Relaxed structures: LiGeTaO5

One point defect at a time was put into LiGeTaO5: Ta-on-Ge antisite; Ta vacancy. The perfect cell has 32 atoms. Its lattice was held, and the atoms relaxed.

A neutral Ta-on-Ge antisite in LiGeTaO5 (C2/c), 32-atom cell, spin-polarized, relaxed in PBEsol (VASP):
32
Lattice="7.6074 0 -0.0059 -0.1044 -4.061 -6.5272 -0.1044 4.061 -6.5272" pbc="T T T"
O 1.456 0.157 -12.042
O 6.474 -0.571 -11.428
O 3.884 0.157 -10.808
Ta 5.651 0.025 -9.757
O 5.267 -1.942 -9.494
O 1.527 2.059 -9.442
O 7.326 -0.062 -8.767
Ge 4.594 -2.933 -8.213
Li 0.899 -1.609 -8.185
O 4.641 0.483 -8.194
Ge 0.851 1.129 -8.11
Li 4.546 2.452 -8.138
O 1.987 -0.063 -7.514
O 3.917 -2.002 -6.881
O 0.178 2.119 -6.828
Ta 7.401 -4.036 -6.572
Ta 3.722 -0.062 -6.547
O 3.509 1.958 -6.277
O 7.202 -2.117 -6.202
O 5.431 0.053 -5.539
Li 2.775 -2.391 -4.898
Ge 6.578 -1.115 -4.901
O 2.775 -0.47 -4.898
Li 6.578 1.56 -4.901
Ta 2.775 2.973 -4.898
O 0.118 0.053 -4.256
O 5.954 -2.117 -3.599
O 2.04 1.958 -3.519
Ta 1.827 -0.062 -3.249
O 3.562 -0.063 -2.282
O 0.908 0.483 -1.601
O 5.831 -0.062 -1.034

A neutral Ta vacancy in LiGeTaO5 (C2/c), 32-atom cell, spin-polarized, relaxed in PBEsol (VASP):
{"group": "P-1", "cell": {"a": 7.607, "b": 7.688, "c": 7.688, "alpha": 63.77, "beta": 89.26, "gamma": 89.26}, "sites": [["Ge", "2i", 0.1389, 0.7343, 0.0213], ["Ge", "2i", 0.3617, 0.7493, 0.5036], ["Li", "2i", 0.163, 0.0515, 0.6669], ["Li", "2i", 0.4131, 0.3947, 0.8189], ["O", "2i", 0.0321, 0.1646, 0.1555], ["O", "2i", 0.0555, 0.7101, 0.2444], ["O", "2i", 0.1364, 0.3063, 0.4437], ["O", "2i", 0.2078, 0.5062, 0.0469], ["O", "2i", 0.2101, 0.5596, 0.615], ["O", "2i", 0.2695, 0.9746, 0.4643], ["O", "2i", 0.2976, 0.9171, 0.9081], ["O", "2i", 0.4336, 0.2019, 0.0911], ["O", "2i", 0.4652, 0.7253, 0.3134], ["O", "2i", 0.478, 0.3319, 0.3062], ["Ta", "1g", 0, 0.5, 0.5], ["Ta", "2i", 0.2428, 0.2434, 0.2478]]}
